TlBiGe2N4 (I-4)

The starting structure is that of CdGeN2 (I-42d), with Cd replaced by equal parts of Tl and Bi in one ordered arrangement.

Method
PBEsol: plane-wave DFT (VASP), gave the structure
MACE-MPA-0: machine-learned potential, relaxed for itself

Computing times, on virtual CPUs of a shared server
Method | k-points | One run
PBEsol (VASP) | 10×10×10 | 2.8 min on 4 CPUs
SCAN (VASP) | 10×10×10 | 2.8 min on 6 CPUs
MACE-MPA-0 | n/a | under 1 s on 1 CPU
One run is the wall time to compute the 8-atom cell from scratch, at fixed geometry with those k-points, plus any analysis of its bands, orbitals and charges, which differs between methods.

A machine-learned potential finds that this structure, once disturbed, distorts and gains at least 135 meV per atom. The density of states is a broadened average over interpolated bands, and can be 20% or more from the value at the Fermi level itself. The orbitals' densities at the program's own Fermi level add up to more than the PBEsol density of states. Two such values in three are over 10% too low, and some by half.

Properties
Property | Method and value
Formation energy (eV/atom) | PBEsol gives 0.285, MACE-MPA-0 gives 0.313
Volume per atom (Å³) | PBEsol gives 14.73, MACE-MPA-0 gives 15.27
Density of states at E_F (states/eV per atom) | PBEsol gives 0.23

It has no band gap in PBEsol, and the states at the Fermi level are mainly N p and Bi p. In GPAW, PBEsol gives a formation energy of 0.336 eV/atom.

Stability
At 0 K, MACE-MPA-0 finds it unstable, with imaginary vibration at the zone centre (down to 34i cm⁻¹). In PBEsol it is unstable against its elements.

Structure
data_TlBiGe2N4
_symmetry_space_group_name_H-M 'I-4'
_symmetry_Int_Tables_number 82
_cell_length_a 5.462
_cell_length_b 5.462
_cell_length_c 7.901
_cell_angle_alpha 90
_cell_angle_beta 90
_cell_angle_gamma 90
loop_
_atom_site_label
_atom_site_fract_x
_atom_site_fract_y
_atom_site_fract_z
N1 0.2396 0.3548 0.3825
Ge1 0 0.5 0.25
Ge2 0 0 0
Tl1 0.5 0 0.25
Bi1 0 0 0.5